Relaxed structures: Ba2TiSnO6

Hydrostatic pressure was applied to Ba2TiSnO6. The atoms and the lattice relaxed at each pressure.

Ba2TiSnO6 (P4/mmm), at 4 GPa, relaxed in PBEsol (VASP):
{"group": "P4/mmm", "cell": {"a": 5.673, "c": 4.03}, "sites": [["Ba", "2e", 0, 0.5, 0.5], ["O", "1b", 0, 0, 0.5], ["O", "1d", 0.5, 0.5, 0.5], ["O", "4j", 0.2431, 0.2431, 0], ["Sn", "1c", 0.5, 0.5, 0], ["Ti", "1a", 0, 0, 0]]}

Ba2TiSnO6 (P4/mmm), at 8 GPa, relaxed in PBEsol (VASP):
{"group": "P4/mmm", "cell": {"a": 5.635, "c": 4.001}, "sites": [["Ba", "2e", 0, 0.5, 0.5], ["O", "1b", 0, 0, 0.5], ["O", "1d", 0.5, 0.5, 0.5], ["O", "4j", 0.2432, 0.2432, 0], ["Sn", "1c", 0.5, 0.5, 0], ["Ti", "1a", 0, 0, 0]]}

Ba2TiSnO6 (P4/mmm), at 16 GPa, relaxed in PBEsol (VASP):
{"group": "P4/mmm", "cell": {"a": 5.567, "c": 3.951}, "sites": [["Ba", "2e", 0, 0.5, 0.5], ["O", "1b", 0, 0, 0.5], ["O", "1d", 0.5, 0.5, 0.5], ["O", "4j", 0.2432, 0.2432, 0], ["Sn", "1c", 0.5, 0.5, 0], ["Ti", "1a", 0, 0, 0]]}
